Trigonal BaCaZn2In2 from first principles

BaCaZn2In2 was modelled from BaCaZn2Sn2 (P-3m1) by replacing Sn by In.

The DFT code relaxed the cell in r2SCAN, with the DFT code's soft PAW datasets, plane waves to 500 eV, Gaussian smearing of 0.1 eV. A copy was also relaxed with the hybrid HSE06, PBEsol and the machine-learned potential PET-OMat-S.

Computing times, on virtual CPUs of a shared Intel Xeon server
Method | k-points | One run
r2SCAN | 9×9×4 | 58 s on 1 CPU
PBEsol | 9×9×4 | 48 s on 1 CPU
r2SCAN+SOC | 9×9×4 | 2.1 min on 1 CPU
HSE06 | 7×7×3 | 80 s on 2 CPUs
PET-OMat-S | n/a | under 1 s on 1 CPU
One run is the wall time to compute the 6-atom cell from scratch, at fixed geometry with those k-points, plus any analysis of its bands, orbitals and charges, which differs between methods.

HSE06 tends to make a metal's bands too wide and its moments too large, so a GGA is often nearer to measurement. The density of states is a broadened average over interpolated bands, and can be 20% or more from the value at the Fermi level itself.

Property | r2SCAN | HSE06 | PBEsol | PET-OMat-S
Formation energy (eV/atom) | −0.467 | −0.410 | −0.387 | −0.378
Volume per atom (Å³) | 27.33 | 27.80 | 26.32 | 28.09
Bulk modulus (GPa) | n/a | 38 | 42 | 33
Density of states at E_F (states/eV per atom) | 0.38 | 0.32 | 0.43 | n/a
Shear modulus (GPa) | n/a | 28 | 29 | 19
Debye temperature from elasticity (K) | n/a | 249 | 252 | 208
Highest phonon at Γ (cm⁻¹) | 195 | 187 | 195 | 181

It has no band gap in r2SCAN. It has none in HSE06 either.

At 0 K, r2SCAN finds no imaginary vibration at the zone centre.

The crystal is trigonal (P-3m1). Its primitive cell in extended XYZ format, in Å:
6
Lattice="4.799 0 0 -2.3995 4.156 0 0 0 8.2222" pbc="T T T"
Ca 0 0 4.111
Zn 0 2.771 2.552
Zn 2.399 1.385 5.67
In 0 2.771 5.76
In 2.399 1.385 2.462
Ba 0 0 0